MgTlBi (F-43m)

MgTlBi was modelled from MgInBi (F-43m) by replacing In by Tl.

Method
Structure relaxed by r2SCAN in the program VASP. Also run on that structure: all-electron AM05+SOC (Elk). Relaxed separately: PBEsol (VASP).

Computing times, on virtual CPUs of a shared Intel Xeon server
Method | k-points | One run
r2SCAN (VASP) | 8×8×8 | not given
r2SCAN (GPAW) | 8×8×8 | 77 s on 2 CPUs
PBEsol (VASP) | 8×8×8 | not given
AM05+SOC (Elk) | 8×8×8 | not given
r2SCAN+D3(BJ) (GPAW) | 8×8×8 | 77 s on 2 CPUs
TM (VASP) | 8×8×8 | not given
mBJ (VASP) | 8×8×8 | not given
HSEsol (VASP) | 3×3×3 | not given
HSE06 (VASP) | 3×3×3 | not given
One run is the wall time to compute the 3-atom cell from scratch, at fixed geometry with those k-points, plus any analysis of its bands, orbitals and charges, which differs between methods. Semilocal runs correct the energies, forces and stresses of HSEsol (VASP) and HSE06 (VASP) for a coarse k-mesh, and a single run's time leaves them out.

The thermal expansion is from quasi-harmonic theory to first order, for the perfect crystal. Against 85 measured crystals, PBEsol's mean coefficient was typically 8% off in insulators and 12% in metals, mostly too low, and one time in ten a quarter off or more. The phonons were computed in supercells, with k-meshes of their own. The heat capacity is that of harmonic phonons and any free electrons at the static lattice, with the work of expansion. Against 97 measured crystals, PBEsol's heat capacity was typically 1.5% off, and one time in ten 5% or more.

Structure
The crystal is cubic, F-43m (No. 216), with a = 7.124 Å. Its sites are Mg 4a (0, 0, 0); Tl 4c (1/4, 1/4, 1/4); Bi 4d (1/4, 1/4, 3/4).

Properties
Property | r2SCAN | PBEsol | AM05+SOC
Band gap (eV) | 0.55 | 0.36 | 0.00
Formation energy (eV/atom) | −0.130 | −0.110 | n/a
Volume per atom (Å³) | 30.13 | 29.34 | n/a
Mean linear thermal expansion coefficient at 300 K (10⁻⁶/K) | n/a | 22.2 | n/a
Heat capacity at constant pressure at 300 K (J/(K·mol of atoms)) | n/a | 25.2 | n/a

In r2SCAN the gap is indirect; the valence edge is mainly Bi p and Tl s.

Stability
At 0 K, PBEsol finds no imaginary vibration at the zone centre.